Sr2ZrLaO6 (Fm-3m)

This crystal was derived from Sr2HfFeO6 (Fm-3m; itself made from Sr2ZrFeO6 by substitution) by replacing Fe by La, then replacing Hf by Zr.

Method
VASP relaxed the cell in r2SCAN, with PBE PAW potentials (O, Sr_sv, Zr_sv, La), a 520 eV cutoff, Gaussian smearing of 0.1 eV. A copy was also relaxed with LDA (VASP) and the machine-learned potential MACE-MPA-0.

Computing times, on virtual CPUs of a shared server
Method | k-points | One run
r2SCAN (VASP) | 7×7×7 | not given
r2SCAN (GPAW) | 7×7×7 | 18 min on 8 CPUs
LDA (VASP) | 7×7×7 | not given
r2SCAN+rVV10 (VASP) | 7×7×7 | not given
MACE-MPA-0 | n/a | under 1 s on 1 CPU
One run is the wall time to compute the 10-atom cell from scratch, at fixed geometry with those k-points, plus any analysis of its bands, orbitals and charges, which differs between methods.

A machine-learned potential finds that this structure, once disturbed, distorts and gains at least 151 meV per atom. The density of states is a broadened average over interpolated bands, and can be 20% or more from the value at the Fermi level itself.

Structure
The crystal is cubic (Fm-3m). Its primitive cell in POSCAR format:
Sr2ZrLaO6
1.0
0 4.3499 4.3499
4.3499 0 4.3499
4.3499 4.3499 0
O La Sr Zr
6 1 2 1
Direct
0.7372 0.2628 0.2628
0.2628 0.7372 0.7372
0.2628 0.7372 0.2628
0.7372 0.2628 0.7372
0.2628 0.2628 0.7372
0.7372 0.7372 0.2628
0 0 0
0.25 0.25 0.25
0.75 0.75 0.75
0.5 0.5 0.5

Stability
At 0 K, MACE-MPA-0 finds it unstable, with imaginary vibration at the zone centre (down to 212i cm⁻¹).

Properties
Formation energy (eV/atom): r2SCAN gives −3.083, LDA gives −3.155, MACE-MPA-0 gives −2.950
Volume per atom (Å³): r2SCAN gives 16.46, LDA gives 15.76, MACE-MPA-0 gives 17.10
Density of states at E_F (states/eV per atom): r2SCAN gives 0.68, LDA gives 0.58

It has no band gap in r2SCAN, and the states at the Fermi level are mainly O p.